Relaxed structures: WSe2

One point defect at a time was put into strained WSe2: Se vacancy; W vacancy; Li interstitial. The perfect cell has 24 atoms. Its lattice was held, and the atoms relaxed.

A neutral Se vacancy in WSe2 (P63/mmc), under -4.5% of biaxial strain in the (0001) plane, 24-atom cell, relaxed in PBE+D3(BJ) (GPAW):
{"group": "P3m1", "cell": {"a": 6.266, "c": 13.003}, "sites": [["Se", "1a", 0, 0, 0.6107], ["Se", "1c", "2/3", "1/3", 0.115], ["Se", "1c", "2/3", "1/3", 0.383], ["Se", "3d", 0.0004, 0.5002, 0.8843], ["Se", "3d", 0.0052, 0.5026, 0.6201], ["Se", "3d", 0.1661, 0.3321, 0.115], ["Se", "3d", 0.167, 0.3341, 0.3831], ["W", "1a", 0, 0, 0.2496], ["W", "1c", "2/3", "1/3", 0.7523], ["W", "3d", 0.0001, 0.5, 0.2489], ["W", "3d", 0.1582, 0.3165, 0.7505]]}

A neutral W vacancy in WSe2 (P63/mmc), under -4.5% of biaxial strain in the (0001) plane, 24-atom cell, relaxed in PBE+D3(BJ) (GPAW):
{"group": "P-6m2", "cell": {"a": 6.266, "c": 13.003}, "sites": [["Se", "2g", 0, 0, 0.1338], ["Se", "2h", "1/3", "2/3", 0.3659], ["Se", "6n", 0.3169, 0.1584, 0.3699], ["Se", "6n", 0.5001, 0.0002, 0.1342], ["W", "1c", "1/3", "2/3", 0], ["W", "3j", 0.3334, 0.1667, 0], ["W", "3k", 0.0036, 0.5018, 0.5]]}

A neutral Li interstitial in WSe2 (P63/mmc), under -4.5% of biaxial strain in the (0001) plane, 24-atom cell, relaxed in PBE+D3(BJ) (GPAW):
{"group": "P-3m1", "cell": {"a": 6.266, "c": 13.003}, "sites": [["Li", "1a", 0, 0, 0], ["Se", "2d", "1/3", "2/3", 0.1183], ["Se", "2d", "1/3", "2/3", 0.3908], ["Se", "6i", 0.1666, 0.3333, 0.6119], ["Se", "6i", 0.17, 0.3401, 0.8776], ["W", "2c", 0, 0, 0.2548], ["W", "6i", 0.0052, 0.5026, 0.2552]]}
